Mg4PdAg (P4/mmm)

The starting structure is a calculated one from the Alexandria database (agm005785595).

How was it computed?
Structure relaxed by r2SCAN in our DFT code. Relaxed separately: the hybrid HSE06 (our DFT code).

Computing times, on virtual CPUs of a shared AMD EPYC server
Method | k-points | One run
r2SCAN (our DFT code) | 11×11×3 | 38 s on 1 CPU
r2SCAN+SOC (VASP) | 11×11×3 | not given
HSE06 (our DFT code) | 9×9×3 | 38 s on 4 CPUs
One run is the wall time to compute the 6-atom cell from scratch, at fixed geometry with those k-points, plus any analysis of its bands, orbitals and charges, which differs between methods.

The plasma energy is the unscreened one, from the bands' slopes on the Fermi surface, which was sampled on a fine grid of its own, and not on the k-mesh. It is not the plasmon's energy, which is shifted by transitions between bands. Among metals that have been measured, Drude fits to optical data mostly come within 10% of such values for simple and noble metals. They are up to about 40% lower for transition metals and their compounds, and lower still for strongly correlated ones. The mean over directions is a root mean square. The resistivity is only the part that phonons cause in a perfect, ordered crystal, by the Boltzmann equation with harmonic phonons and no thermal expansion. In tests, half of 74 compounds measured 1.1 to 2 times r2SCAN's value, or 1.2 to 2.1 times PBEsol's, in part from their defects. A quarter measured more, carbides often several times as much, and a few about a third less than was computed. The mean over directions is the inverse of the mean conductivity, and is near a polycrystal's value. HSE06 tends to make a metal's bands too wide and its moments too large, so a GGA is often nearer to measurement.

Where are the atoms?
data_Mg4PdAg
_symmetry_space_group_name_H-M 'P4/mmm'
_symmetry_Int_Tables_number 123
_cell_length_a 3.251
_cell_length_b 3.251
_cell_length_c 10.574
_cell_angle_alpha 90
_cell_angle_beta 90
_cell_angle_gamma 90
loop_
_atom_site_label
_atom_site_fract_x
_atom_site_fract_y
_atom_site_fract_z
Mg1 0 0 0.3427
Mg2 0.5 0.5 0.1402
Pd1 0 0 0
Ag1 0.5 0.5 0.5

What does the calculation predict?
Formation energy (eV/atom): r2SCAN gives −0.333, HSE06 gives −0.384
Volume per atom (Å³): r2SCAN gives 18.63, HSE06 gives 18.85
Resistivity from phonons at 300 K (mean over directions), in μΩ cm: r2SCAN gives 4.94
Drude plasma energy (mean over directions), in eV: r2SCAN gives 7.37

It has no band gap in r2SCAN. It has none in HSE06 either. Local-orbital rev-vdW-DF2 in the program CP2K has no result, as its relaxation didn't settle in 14 steps. The force field EAM has no result, as it relaxes the crystal to another structure.

What is known of its stability?
At 0 K, r2SCAN finds no imaginary vibration in a supercell of 192 atoms.